Relaxed structures: Fe2AlB2

In Fe2AlB2, one Fe atom in 10 was replaced by Mn or Ni. All runs used one cell of 25 atoms, in which the atoms and the lattice relaxed.

Mn substituting for Fe in Fe2AlB2 (Cmmm), 1 in 10, spin-polarized, relaxed in PBEsol:
25
Lattice="2.8891 0 5.5966 -1.4445 5.4953 -2.7983 -5.7785 0 2.7985" pbc="T T T"
Al -2.891 5.495 -1.4
Fe -0.018 1.612 0.001
Fe -4.33 3.874 0.001
Fe -1.449 3.874 -0.001
B -4.337 2.262 1.41
B -1.445 2.263 1.409
B -5.778 3.236 1.399
B -2.892 3.235 1.411
B 0.002 3.232 1.406
Al -5.778 5.494 1.399
Al -2.888 5.495 1.4
Al -0.003 5.494 1.399
Fe -2.89 1.602 2.799
Fe 0.001 1.602 2.798
Fe -4.342 3.887 2.805
Fe -1.445 3.89 2.798
B -4.334 2.256 4.198
B -1.445 2.263 4.188
B 1.448 2.262 4.187
B -2.891 3.232 4.191
B 0.002 3.235 4.186
Al -2.887 5.494 4.198
Fe -2.871 1.612 5.596
Mn 0 1.641 5.597
Fe -4.326 3.887 5.59

Mn substituting for Fe in Fe2AlB2 (Cmmm), 1 in 10, spin-polarized, relaxed in r2SCAN (doubtful):
25
Lattice="2.889 0 5.7149 -1.4445 5.4806 -2.8574 -5.7786 0 2.8577" pbc="T T T"
Fe -4.341 3.871 0.002
Fe -1.437 3.871 -0.002
Al -1.447 0 1.431
B -4.335 2.254 1.426
B -1.443 2.253 1.427
B -5.779 3.228 1.429
B -2.889 3.223 1.424
B 0 3.225 1.429
Al -5.779 5.479 1.429
Al -0.004 5.48 1.428
Fe -5.776 1.617 2.856
Fe -2.892 1.617 2.862
Fe 0.002 1.617 2.853
Fe -4.331 3.864 2.86
Fe -1.445 3.856 2.858
Fe 1.441 3.864 2.855
Al -1.443 0 4.284
B -4.334 2.251 4.286
B -1.446 2.253 4.288
B 1.446 2.254 4.289
B -2.89 3.225 4.286
B 0 3.223 4.291
Al -2.886 5.48 4.287
Fe -2.893 1.617 5.717
Mn 0 1.628 5.715

Mn substituting for Fe in Fe2AlB2 (Cmmm), 1 in 10, spin-polarized, relaxed in HSE06 (doubtful):
25
Lattice="2.9127 0 5.7672 -1.4564 5.4756 -2.8836 -5.8268 0 2.8843" pbc="T T T"
Al -2.872 5.463 -1.403
Fe -0.01 1.608 0.012
Fe -4.361 3.836 -0.002
Fe -1.466 3.836 0.002
B -5.827 3.225 1.442
B 0 3.218 1.449
Al -2.954 5.463 1.404
Al 0.045 5.468 1.399
B -4.386 2.26 1.482
B -1.449 2.269 1.481
B -2.918 3.236 1.484
Fe -2.917 1.619 2.863
Fe 0.003 1.619 2.905
Fe -4.376 3.867 2.886
Fe -1.457 3.898 2.884
Al -4.37 0.007 4.326
B -4.37 2.262 4.326
B -1.465 2.269 4.287
B 1.472 2.26 4.286
B -2.914 3.218 4.319
B 0.004 3.236 4.283
Al -2.959 5.468 4.369
Fe -2.904 1.608 5.756
Mn -0.001 1.576 5.767
Fe -4.364 3.867 5.766

Ni substituting for Fe in Fe2AlB2 (Cmmm), 1 in 10, spin-polarized, relaxed in PBEsol:
25
Lattice="2.9005 0 5.5595 -1.4503 5.5192 -2.7798 -5.8002 0 2.7794" pbc="T T T"
Al -2.898 5.515 -1.396
Fe -4.361 3.912 -0.005
Fe -1.44 3.912 0.005
B -4.35 2.281 1.373
B -1.442 2.266 1.376
B -2.896 3.245 1.371
B 0.001 3.246 1.38
B -5.8 3.251 1.39
Al -2.902 5.515 1.396
Al 0.003 5.519 1.396
Fe -5.753 1.632 2.774
Fe -2.899 1.626 2.765
Fe -0.001 1.626 2.795
Fe -1.45 3.847 2.78
Fe -4.334 3.906 2.774
Fe 1.434 3.906 2.785
Al -4.35 0.005 4.169
B -4.35 2.282 4.169
B -1.458 2.266 4.183
B 1.45 2.281 4.186
B -2.901 3.246 4.18
B -0.004 3.245 4.188
Al -2.903 5.519 4.163
Fe -2.947 1.632 5.564
Ni 0 1.587 5.559

Ni substituting for Fe in Fe2AlB2 (Cmmm), 1 in 10, spin-polarized, relaxed in HSE06 (doubtful):
25
Lattice="2.9088 0 5.7816 -1.4544 5.4638 -2.8908 -5.8206 0 2.8924" pbc="T T T"
Al -2.885 5.458 -1.44
Fe -0.008 1.605 0
Fe -4.352 3.843 -0.006
Fe -1.468 3.843 0.007
B -5.82 3.222 1.447
B 0.008 3.211 1.445
Al -2.935 5.458 1.442
Al 0.025 5.457 1.437
B -4.375 2.273 1.464
B -1.444 2.272 1.463
B -2.911 3.227 1.46
Fe -2.909 1.591 2.865
Fe -0.002 1.591 2.918
Fe -4.364 3.858 2.892
Fe -1.456 3.86 2.891
Fe 1.453 3.858 2.891
Al -4.366 0 4.338
B -4.366 2.252 4.338
B -1.467 2.272 4.32
B 1.463 2.273 4.319
B -2.919 3.211 4.338
B 0 3.227 4.323
Al -2.937 5.457 4.346
Fe -2.903 1.605 5.783
Ni -0.001 1.57 5.782
